Crystal record: CsSbSeTe (R3m)

This crystal was built from KBiSeTe (R3m) by replacing Bi by Sb, then replacing K by Cs.

How was it computed?
VASP relaxed the cell in HSE06, with PBE PAW potentials (Se, Sb_GW, Te_GW, Cs_sv), a 450 eV cutoff, Gaussian smearing of 0.02 eV, 25% exact exchange screened at 0.2 1/Å, and energies, forces and stresses corrected to twice the k-points along each axis by r2SCAN's change. A copy was also relaxed with r2SCAN (VASP) and the machine-learned potential PET-OMAD-S.

Computing times, on virtual CPUs of a shared Intel Xeon server
Method | k-points | One run
HSE06 (VASP) | 4×4×4 | 8.2 min on 2 CPUs
r2SCAN (VASP) | 9×9×9 | 3.1 min on 1 CPU
LMBJ (VASP) | 9×9×9 | 11 min on 1 CPU
B3PW91 (VASP) | 4×4×4 | 2.9 min on 8 CPUs
PET-OMAD-S | n/a | under 1 s on 1 CPU
One run is the wall time to compute the 4-atom cell from scratch, at fixed geometry with those k-points, plus any analysis of its bands, orbitals and charges, which differs between methods. Semilocal runs correct the energies, forces and stresses of HSE06 (VASP) and B3PW91 (VASP) for a coarse k-mesh, and a single run's time leaves them out.

Spin-orbit coupling is left out of the properties listed below, though the crystal holds Sb and Te. The HSE06 k-mesh is coarse, which can put its gap about 0.05 eV off.

Where are the atoms?
The crystal is trigonal, R3m (No. 160, hexagonal axes), with a = 4.376 Å, c = 25.911 Å. Its sites are Cs 3a (0, 0, 0.0003); Se 3a (0, 0, 0.7638); Te 3a (0, 0, 0.2215); Sb 3a (0, 0, 0.4882). Cs has 3 Se at 3.56 and 3 Te at 3.85 Å; Sb has 3 Se at 2.94 and 3 Te at 3.06 Å.

What does the calculation predict?
Property | HSE06 | r2SCAN | PET-OMAD-S
Band gap (eV) | 1.19 | 0.96 | n/a
Formation energy (eV/atom) | −0.623 | −0.685 | −0.590
Volume per atom (Å³) | 35.80 | 36.27 | 34.87
Bulk modulus (GPa) | n/a | n/a | 31
Harmonic-mean electron mass (m_e) | 0.169 | 0.174 | n/a

In HSE06 the gap is indirect. The hybrid B3PW91 in the program VASP disagrees on the band gap, giving 1.61 eV. Local-orbital LDA in the program SIESTA disagrees on the band gap, giving 0.64 eV.

What is known of its stability?
At 0 K, PET-OMAD-S finds no imaginary vibration in a supercell of 16 atoms.